Relaxed structures: CdZnI4

In CdZnI4, one I atom in 16 (next to 2 Cd) was replaced by Br or Te. All runs used one cell of 24 atoms, in which the atoms and the lattice relaxed.

Br substituting for I (next to 2 Cd) in CdZnI4 (P-4m2), 1 in 16, relaxed in r2SCAN+D3(BJ):
24
Lattice="0 8.4671 0 -8.4975 0 0 4.2487 -4.2335 12.711" pbc="T T T"
Cd -4.249 0.002 0.015
Cd 0 0.026 0.043
Cd -4.249 4.232 0.015
Cd 0 4.208 0.043
Br 0 2.117 1.647
I -4.249 2.117 1.835
I -4.249 6.35 1.832
I 0 6.35 1.836
I -6.384 0.009 4.778
I -2.113 0.009 4.778
I -6.384 4.224 4.778
I -2.113 4.224 4.778
Zn -6.378 6.35 6.335
Zn -2.119 6.35 6.335
Zn -2.121 2.117 6.356
Zn 2.121 2.117 6.356
I -4.249 -2.117 7.892
I 0 -2.117 7.906
I -4.249 2.117 7.913
I 0 2.117 7.925
I -2.134 -0.008 10.928
I 2.134 -0.008 10.928
I -2.134 4.241 10.928
I 2.134 4.241 10.928

Br substituting for I (next to 2 Cd) in CdZnI4 (P-4m2), 1 in 16, relaxed in rVV10:
24
Lattice="0 8.5454 0 -8.5785 0 0 4.2892 -4.2727 12.4783" pbc="T T T"
Cd -4.289 0.002 0.011
Cd 0 0.032 0.049
Cd 0 4.241 0.049
Cd -4.289 4.271 0.011
Br 0 2.136 1.709
I -4.289 2.136 1.868
I -4.289 6.409 1.864
I 0 6.409 1.872
I -6.451 0.013 4.619
I -2.127 0.013 4.619
I -6.451 4.26 4.619
I -2.127 4.26 4.619
Zn -2.138 2.136 6.242
Zn 2.138 2.136 6.242
Zn -6.442 6.409 6.212
Zn -2.137 6.409 6.212
I -4.289 -2.136 7.807
I 0 -2.136 7.829
I -4.289 2.136 7.837
I 0 2.136 7.856
I -2.159 -0.011 10.66
I 2.159 -0.011 10.66
I -2.159 4.284 10.66
I 2.159 4.284 10.66

Te substituting for I (next to 2 Cd) in CdZnI4 (P-4m2), 1 in 16, spin-polarized, relaxed in r2SCAN+D3(BJ):
24
Lattice="0 8.5431 0 -8.4534 0 0 4.2267 -4.2715 12.7484" pbc="T T T"
Cd 0 0.103 0.083
Cd 0 4.168 0.083
I -4.227 2.136 1.765
I -4.227 6.407 1.804
I 0 6.407 1.783
Te 0 2.136 1.96
I -6.339 0.004 4.802
I -2.114 0.004 4.802
I -6.339 4.268 4.802
I -2.114 4.268 4.802
Zn -6.34 2.136 6.362
Zn -2.114 2.136 6.362
Zn -6.344 6.407 6.354
Zn -2.11 6.407 6.354
I -4.227 -2.136 7.917
I 0 -2.136 7.925
I -4.227 2.136 7.929
I 0 2.136 7.932
I -2.143 0.003 10.937
I 2.143 0.003 10.937
I -2.143 4.268 10.937
I 2.143 4.268 10.937
Cd 0 0.039 12.705
Cd 0 4.232 12.705

Te substituting for I (next to 2 Cd) in CdZnI4 (P-4m2), 1 in 16, spin-polarized, relaxed in rVV10:
24
Lattice="0 8.6348 0 -8.5331 0 0 4.2665 -4.3174 12.4779" pbc="T T T"
Cd 0 0.132 0.111
Cd 0 4.185 0.111
I -4.267 2.159 1.795
I -4.267 6.476 1.829
I 0 6.476 1.814
Te 0 2.159 2.032
I -6.398 0.007 4.621
I -2.135 0.007 4.621
I -6.398 4.31 4.621
I -2.135 4.31 4.621
Zn -6.399 2.159 6.227
Zn -2.134 2.159 6.227
Zn -2.123 6.476 6.21
Zn 2.123 6.476 6.21
I -4.267 -2.159 7.807
I 0 -2.159 7.826
I -4.267 2.159 7.831
I 0 2.159 7.837
I -2.173 0.003 10.634
I 2.173 0.003 10.634
I -2.173 4.314 10.634
I 2.173 4.314 10.634
Cd 0 0.039 12.424
Cd 0 4.279 12.424
